Crystal record: NiCuAl6 (P-6m2)

NiCuAl6 was modelled from IrCuAl6 (P-6m2; itself made from IrAl3 by substitution) by replacing Ir by Ni.

Method
Structure relaxed by LDA in the program VASP. Relaxed separately: the machine-learned potential PET-OMat-S.

Computing times, on virtual CPUs of a shared server
Method | k-points | One run
LDA (VASP) | 10×10×5 | 82 s on 1 CPU
PET-OMat-S | n/a | under 1 s on 1 CPU
One run is the wall time to compute the 8-atom cell from scratch, at fixed geometry with those k-points, plus any analysis of its bands, orbitals and charges, which differs between methods.

A machine-learned potential finds that this structure, once disturbed, distorts and gains at least 72 meV per atom. The density of states is a broadened average over interpolated bands, and can be 20% or more from the value at the Fermi level itself. The properties listed below are for a state with no moment on Ni.

Structure
data_NiCuAl6
_symmetry_space_group_name_H-M 'P-6m2'
_symmetry_Int_Tables_number 187
_cell_length_a 4.205
_cell_length_b 4.205
_cell_length_c 7.586
_cell_angle_alpha 90
_cell_angle_beta 90
_cell_angle_gamma 120
loop_
_atom_site_label
_atom_site_fract_x
_atom_site_fract_y
_atom_site_fract_z
Al1 0.3333 0.6667 0
Al2 0.3333 0.6667 0.5
Al3 0.6667 0.3333 0.3275
Al4 0 0 0.1782
Cu1 0.6667 0.3333 0
Ni1 0 0 0.5

Properties
Method | Formation energy (eV/atom) | Volume per atom (Å³) | Density of states at E_F (states/eV per atom)
LDA | −0.125 | 14.52 | 0.50
PET-OMat-S | −0.132 | 15.20 | n/a

It has no band gap in LDA.

Stability
At 0 K, PET-OMat-S finds it unstable against strain.